Crystal record: SrCaPt6Al4 (P6/mmm)

This crystal was built from SrPt3Ga2 (P6/mmm) by replacing 50% of the Sr by Ca in an ordered pattern, then replacing Ga by Al.

Structure relaxed by r2SCAN in our DFT code. Relaxed separately: the hybrid HSE06 (our DFT code) and PBEsol (VASP).

Computing times, on virtual CPUs of a shared AMD EPYC server
Method | k-points | One run
r2SCAN (our DFT code) | 6×6×4 | 48 s on 1 CPU
r2SCAN (VASP) | 6×6×4 | not given
PBEsol (VASP) | 6×6×4 | not given
r2SCAN-L (VASP) | 6×6×4 | not given
HISS (our DFT code) | 6×6×4 | 59 s on 6 CPUs
HSE06 (our DFT code) | 6×6×4 | 61 s on 6 CPUs
One run is the wall time to compute the 12-atom cell from scratch, at fixed geometry with those k-points, plus any analysis of its bands, orbitals and charges, which differs between methods.

HSE06 tends to make a metal's bands too wide and its moments too large, so a GGA is often nearer to measurement. The density of states is a broadened average over interpolated bands, and can be 20% or more from the value at the Fermi level itself.

Property | Method and value
Formation energy (eV/atom) | r2SCAN gives −1.119, HSE06 gives −1.182, PBEsol gives −1.023
Volume per atom (Å³) | r2SCAN gives 17.93, HSE06 gives 17.91, PBEsol gives 17.70
Bulk modulus (GPa) | HSE06 gives 140
Density of states within 0.4 eV of E_F (states/eV per atom) | r2SCAN gives 0.25, HSE06 gives 0.21, PBEsol gives 0.27
Shear modulus (GPa) | HSE06 gives 75
Debye temperature from elasticity (K) | HSE06 gives 334

It has no band gap in r2SCAN. It has none in HISS or HSE06 either. With 8×8×5 k-points in place of 6×6×4, r2SCAN gives a density of states within 0.4 eV of E_F of 0.30 states/eV per atom.

At 0 K, HSE06 finds no imaginary vibration at the zone centre.

data_SrCaPt6Al4
_symmetry_space_group_name_H-M 'P6/mmm'
_symmetry_Int_Tables_number 191
_cell_length_a 5.648
_cell_length_b 5.648
_cell_length_c 7.789
_cell_angle_alpha 90
_cell_angle_beta 90
_cell_angle_gamma 120
loop_
_atom_site_label
_atom_site_fract_x
_atom_site_fract_y
_atom_site_fract_z
Al1 0.3333 0.6667 0
Al2 0.3333 0.6667 0.5
Ca1 0 0 0
Sr1 0 0 0.5
Pt1 0 0.5 0.2488